Li2Co3BiO8 (R-3m)

The starting structure is Materials Project mp-756423.

Method
VASP relaxed the atoms and the lattice in PBE+U, with PBE PAW potentials (Li_sv, O, Co, Bi), a 520 eV cutoff, Gaussian smearing of 0.05 eV, U = 3.32 eV on Co d and 5×5×5 k-points along the computed cell's own vectors. r2SCAN was run once at that geometry, with no U, from the same starting spins. The spins are collinear and spin–orbit coupling is left out, so no moment has an orbital part. An atom's moment is the part within a sphere round it, so the atoms' moments needn't add up to the cell's.

Computing times, on virtual CPUs of a shared Intel Xeon server
Method | k-points | Work | Runs | Total CPU time
PBE+U (VASP) | 5×5×5 | 1 cell of 14 atoms, relaxed | 16 | 4.5 h
r2SCAN (VASP) | 5×5×5 | 1 cell of 14 atoms, fixed geometry | 1 | 9.6 min
A total includes any relaxation, mostly from another method's geometry, and further runs for band edges, spin states, other properties or references, whose cells and meshes can differ.

The PBE+U formation energy is against the pure elements, each relaxed by the same method but with no U on Co. It includes the fitted corrections of Wang et al. (2021) that the Materials Project uses: −0.687 eV for each O and −1.638 eV for each Co. In a test on known compounds, such values lay typically 0.05 eV per atom from measured enthalpies, and over 0.18 in one case of ten. It doesn't show whether the crystal is stable against other compounds.

Results
Property | Method and value
Net spin moment of the 14-atom cell | PBE+U gives 0.00 μB, r2SCAN gives 0.00 μB
Formation energy | PBE+U gives −1.591 eV/atom
Volume | PBE+U gives 10.51 Å³ per atom

In PBE+U the state given has no atom with a moment of 0.1 μB or more, and a gap at the computed k-points. Its spins started with sizes of 0.6 μB on Co. The crystal was first relaxed from a start with parallel spins, and two other patterns of signs were then tried at that geometry. Both ended with much the same moments as the first. An order that wasn't tried may lie lower. The same was done from high starting moments on Co, which ended 94 meV per atom higher, with up to 3.1 μB on Co. The relaxation kept the symmetry of the atoms and their starting spins. Any distortions of under 0.02 Å were then averaged out.

Structure
The crystal is trigonal (R-3m). Its 14-atom cell in fractional coordinates:
a, b, c = 6.075, 6.075, 6.075 Å; α, β, γ = 56.87°, 56.87°, 56.87°
Li 0.1203 0.1203 0.1203
Li 0.8797 0.8797 0.8797
O 0.7153 0.2458 0.2458
O 0.2458 0.2458 0.7153
O 0.7332 0.7332 0.7332
O 0.2458 0.7153 0.2458
O 0.7542 0.2847 0.7542
O 0.2668 0.2668 0.2668
O 0.7542 0.7542 0.2847
O 0.2847 0.7542 0.7542
Co 0.5 0.5 0
Co 0 0.5 0.5
Co 0.5 0 0.5
Bi 0.5 0.5 0.5

Spin moments in μB, in the same order of atoms:
PBE+U: 0.00 0.00 0.00 0.00 0.00 0.00 0.00 0.00 0.00 0.00 0.00 0.00 0.00 0.00
r2SCAN: 0.00 0.00 0.00 0.00 0.00 0.00 0.00 0.00 0.00 0.00 0.00 0.00 0.00 0.00